Relaxed structures: SiWO5

In SiWO5, a fraction x of the W atoms was replaced by Mo. Every composition used one cell of 14 atoms with 2 of these sites, and the atoms and the lattice relaxed.

SiWO5 (C2/c), relaxed in r2SCAN+D3(BJ) (our DFT code):
{"group": "C2/c", "cell": {"a": 7.454, "b": 7.281, "c": 7.331, "beta": 119.82}, "sites": [["O", "4e", 0, 0.067, 0.25], ["O", "8f", 0.0076, 0.25, 0.9316], ["O", "8f", 0.2057, 0.4921, 0.3483], ["Si", "4e", 0, 0.3837, 0.75], ["W", "4a", 0, 0, 0]]}

SiWO5 (C2/c), relaxed in SCAN+rVV10 (VASP):
{"group": "C2/c", "cell": {"a": 7.466, "b": 7.249, "c": 7.335, "beta": 119.94}, "sites": [["O", "4e", 0, 0.0678, 0.25], ["O", "8f", 0.0097, 0.2512, 0.9324], ["O", "8f", 0.2055, 0.4899, 0.3471], ["Si", "4e", 0, 0.3855, 0.75], ["W", "4a", 0, 0, 0]]}

SiWO5 (C2/c), relaxed in B1WC (VASP):
{"group": "C2/c", "cell": {"a": 7.37, "b": 7.55, "c": 7.324, "beta": 119.04}, "sites": [["O", "4e", 0, 0.0639, 0.25], ["O", "8f", 0.0075, 0.2405, 0.5765], ["O", "8f", 0.2055, 0.4917, 0.8565], ["Si", "4e", 0, 0.3704, 0.75], ["W", "4a", 0, 0, 0]]}

Si2MoWO10 (P-1), unstable to distortion according to a learned potential, relaxed in PBEsol (our DFT code):
{"group": "P-1", "cell": {"a": 5.284, "b": 5.288, "c": 7.338, "alpha": 109.89, "beta": 110.03, "gamma": 91.04}, "sites": [["Mo", "1b", 0, 0, 0.5], ["O", "2i", 0.0647, 0.9396, 0.7507], ["O", "2i", 0.2387, 0.7568, 0.4272], ["O", "2i", 0.2498, 0.7661, 0.0765], ["O", "2i", 0.2867, 0.3022, 0.1463], ["O", "2i", 0.2975, 0.2909, 0.6437], ["Si", "2i", 0.3739, 0.6296, 0.2517], ["W", "1a", 0, 0, 0]]}

Si2MoWO10 (P-1), unstable to distortion according to a learned potential, relaxed in r2SCAN (our DFT code):
{"group": "P-1", "cell": {"a": 5.242, "b": 5.249, "c": 7.335, "alpha": 69.55, "beta": 69.54, "gamma": 89.75}, "sites": [["Mo", "1b", 0, 0, 0.5], ["O", "2i", 0.0663, 0.9367, 0.2495], ["O", "2i", 0.2471, 0.7546, 0.927], ["O", "2i", 0.2507, 0.7597, 0.5698], ["O", "2i", 0.2906, 0.2983, 0.3515], ["O", "2i", 0.2936, 0.2956, 0.8504], ["Si", "2i", 0.38, 0.6235, 0.7489], ["W", "1a", 0, 0, 0]]}

Si2MoWO10 (P-1), unstable to distortion according to a learned potential, relaxed in r2SCAN+D3(BJ) (our DFT code):
{"group": "P-1", "cell": {"a": 5.2, "b": 5.209, "c": 7.313, "alpha": 109.77, "beta": 110.7, "gamma": 91.52}, "sites": [["Mo", "1f", 0.5, 0, 0.5], ["O", "2i", 0.1473, 0.712, 0.8467], ["O", "2i", 0.1721, 0.7624, 0.4341], ["O", "2i", 0.1757, 0.2561, 0.9305], ["O", "2i", 0.3176, 0.0644, 0.2493], ["O", "2i", 0.3693, 0.306, 0.6515], ["Si", "2i", 0.1353, 0.3827, 0.7487], ["W", "1a", 0, 0, 0]]}

Si2MoWO10 (P-1), unstable to distortion according to a learned potential, relaxed in SCAN+rVV10 (VASP):
{"group": "P-1", "cell": {"a": 5.196, "b": 5.204, "c": 7.303, "alpha": 109.71, "beta": 110.58, "gamma": 91.76}, "sites": [["Mo", "1f", 0.5, 0, 0.5], ["O", "2i", 0.1487, 0.714, 0.8455], ["O", "2i", 0.1711, 0.7623, 0.434], ["O", "2i", 0.1753, 0.2596, 0.9316], ["O", "2i", 0.3183, 0.0649, 0.2494], ["O", "2i", 0.3704, 0.3063, 0.652], ["Si", "2i", 0.1362, 0.3845, 0.7488], ["W", "1a", 0, 0, 0]]}

Si2MoWO10 (P-1), unstable to distortion according to a learned potential, relaxed in B1WC (VASP):
{"group": "P-1", "cell": {"a": 5.262, "b": 5.275, "c": 7.304, "alpha": 109.84, "beta": 109.79, "gamma": 91.39}, "sites": [["Mo", "1b", 0, 0, 0.5], ["O", "2i", 0.0643, 0.9387, 0.7497], ["O", "2i", 0.235, 0.7566, 0.4253], ["O", "2i", 0.2506, 0.7689, 0.0772], ["O", "2i", 0.2848, 0.3046, 0.1446], ["O", "2i", 0.2996, 0.2875, 0.6427], ["Si", "2i", 0.3724, 0.6313, 0.2511], ["W", "1a", 0, 0, 0]]}

SiMoO5 (C2/c), unstable to distortion according to a learned potential, relaxed in PBEsol (our DFT code):
{"group": "C2/c", "cell": {"a": 7.408, "b": 7.536, "c": 7.327, "beta": 119.18}, "sites": [["Mo", "4a", 0, 0, 0], ["O", "4e", 0, 0.0615, 0.25], ["O", "8f", 0.0043, 0.2413, 0.5742], ["O", "8f", 0.2058, 0.495, 0.8545], ["Si", "4e", 0, 0.3726, 0.75]]}

SiMoO5 (C2/c), unstable to distortion according to a learned potential, relaxed in r2SCAN (our DFT code):
{"group": "C2/c", "cell": {"a": 7.438, "b": 7.393, "c": 7.328, "beta": 119.59}, "sites": [["Mo", "4a", 0, 0, 0], ["O", "4e", 0, 0.064, 0.75], ["O", "8f", 0.0031, 0.2459, 0.429], ["O", "8f", 0.2056, 0.4979, 0.8504], ["Si", "4e", 0, 0.3788, 0.25]]}

SiMoO5 (C2/c), unstable to distortion according to a learned potential, relaxed in r2SCAN+D3(BJ) (our DFT code):
{"group": "C2/c", "cell": {"a": 7.461, "b": 7.249, "c": 7.316, "beta": 119.93}, "sites": [["Mo", "4a", 0, 0, 0], ["O", "4e", 0, 0.0656, 0.25], ["O", "8f", 0.0098, 0.2504, 0.9328], ["O", "8f", 0.2059, 0.49, 0.3469], ["Si", "4e", 0, 0.3854, 0.75]]}

SiMoO5 (C2/c), unstable to distortion according to a learned potential, relaxed in SCAN+rVV10 (VASP):
{"group": "C2/c", "cell": {"a": 7.465, "b": 7.231, "c": 7.314, "beta": 119.98}, "sites": [["Mo", "4a", 0, 0, 0], ["O", "4e", 0, 0.0659, 0.25], ["O", "8f", 0.0109, 0.2509, 0.9332], ["O", "8f", 0.206, 0.489, 0.3464], ["Si", "4e", 0, 0.3864, 0.75]]}
